Relaxed structures: Si5C4Ge

In Si5C4Ge, every Si atom was replaced by Sn or Pb. Each began in the structure of Si5C4Ge, and the atoms and the lattice relaxed within its symmetry.

Si5C4Ge (I-4), relaxed in r2SCAN (our DFT code):
{"group": "I-4", "cell": {"a": 7.237, "c": 4.598}, "sites": [["C", "8g", 0.098, 0.3093, 0.9984], ["Ge", "2b", 0, 0, 0.5], ["Si", "2c", 0, 0.5, 0.25], ["Si", "8g", 0.1137, 0.7762, 0.7883]]}

Si5C4Ge (I-4), relaxed in PBEsol (our DFT code):
{"group": "I-4", "cell": {"a": 7.222, "c": 4.596}, "sites": [["C", "8g", 0.0982, 0.3097, 0.9986], ["Ge", "2b", 0, 0, 0.5], ["Si", "2c", 0, 0.5, 0.25], ["Si", "8g", 0.1146, 0.7753, 0.7902]]}

Si5C4Ge (I-4), relaxed in r2SCAN+rVV10 (our DFT code):
{"group": "I-4", "cell": {"a": 7.227, "c": 4.593}, "sites": [["C", "8g", 0.0981, 0.3093, 0.9984], ["Ge", "2b", 0, 0, 0.5], ["Si", "2c", 0, 0.5, 0.25], ["Si", "8g", 0.1138, 0.7762, 0.7885]]}

Si5C4Ge (I-4), relaxed in r2SCANh (our DFT code):
{"group": "I-4", "cell": {"a": 7.223, "c": 4.59}, "sites": [["C", "8g", 0.098, 0.3093, 0.9983], ["Ge", "2b", 0, 0, 0.5], ["Si", "2c", 0, 0.5, 0.25], ["Si", "8g", 0.1137, 0.7762, 0.7884]]}

Si5C4Ge (I-4), relaxed in HSE06 (our DFT code):
{"group": "I-4", "cell": {"a": 7.221, "c": 4.592}, "sites": [["C", "8g", 0.0981, 0.3095, 0.9983], ["Ge", "2b", 0, 0, 0.5], ["Si", "2c", 0, 0.5, 0.25], ["Si", "8g", 0.1141, 0.7757, 0.7895]]}

Si5C4Ge (I-4), relaxed in LDA (CP2K):
{"group": "I-4", "cell": {"a": 7.166, "c": 4.554}, "sites": [["C", "8g", 0.0982, 0.3094, 0.9984], ["Ge", "2b", 0, 0, 0.5], ["Si", "2c", 0, 0.5, 0.25], ["Si", "8g", 0.1141, 0.7759, 0.789]]}

Sn5C4Ge (I-4), relaxed in r2SCAN (our DFT code):
{"group": "I-4", "cell": {"a": 8.294, "c": 5.27}, "sites": [["C", "8g", 0.0987, 0.3088, 0.9976], ["Ge", "2b", 0, 0, 0.5], ["Sn", "2c", 0, 0.5, 0.25], ["Sn", "8g", 0.1121, 0.7808, 0.7845]]}

Sn5C4Ge (I-4), relaxed in PBEsol (our DFT code):
{"group": "I-4", "cell": {"a": 8.264, "c": 5.256}, "sites": [["C", "8g", 0.0988, 0.3091, 0.9976], ["Ge", "2b", 0, 0, 0.5], ["Sn", "2c", 0, 0.5, 0.25], ["Sn", "8g", 0.1126, 0.7803, 0.7857]]}

Sn5C4Ge (I-4), relaxed in r2SCANh (our DFT code):
{"group": "I-4", "cell": {"a": 8.266, "c": 5.253}, "sites": [["C", "8g", 0.0986, 0.3087, 0.9976], ["Ge", "2b", 0, 0, 0.5], ["Sn", "2c", 0, 0.5, 0.25], ["Sn", "8g", 0.1121, 0.7808, 0.7845]]}

Sn5C4Ge (I-4), relaxed in HSE06 (our DFT code):
{"group": "I-4", "cell": {"a": 8.261, "c": 5.253}, "sites": [["C", "8g", 0.0986, 0.3088, 0.9976], ["Ge", "2b", 0, 0, 0.5], ["Sn", "2c", 0, 0.5, 0.25], ["Sn", "8g", 0.1124, 0.7804, 0.7852]]}

Sn5C4Ge (I-4), relaxed in LDA (CP2K):
{"group": "I-4", "cell": {"a": 8.143, "c": 5.173}, "sites": [["C", "8g", 0.0987, 0.3085, 0.9978], ["Ge", "2b", 0, 0, 0.5], ["Sn", "2c", 0, 0.5, 0.25], ["Sn", "8g", 0.1118, 0.7811, 0.7837]]}

Pb5C4Ge (I-4), relaxed in PBEsol (our DFT code):
{"group": "I-4", "cell": {"a": 8.642, "c": 5.501}, "sites": [["C", "8g", 0.0994, 0.3089, 0.9965], ["Ge", "2b", 0, 0, 0.5], ["Pb", "2c", 0, 0.5, 0.25], ["Pb", "8g", 0.1118, 0.7817, 0.7851]]}

Pb5C4Ge (I-4), relaxed in r2SCAN+rVV10 (our DFT code):
{"group": "I-4", "cell": {"a": 8.651, "c": 5.502}, "sites": [["C", "8g", 0.0994, 0.3089, 0.9964], ["Ge", "2b", 0, 0, 0.5], ["Pb", "2c", 0, 0.5, 0.25], ["Pb", "8g", 0.1115, 0.7822, 0.7846]]}

Pb5C4Ge (I-4), relaxed in HSE06 (our DFT code):
{"group": "I-4", "cell": {"a": 8.626, "c": 5.487}, "sites": [["C", "8g", 0.0992, 0.3086, 0.9965], ["Ge", "2b", 0, 0, 0.5], ["Pb", "2c", 0, 0.5, 0.25], ["Pb", "8g", 0.1116, 0.7819, 0.7843]]}
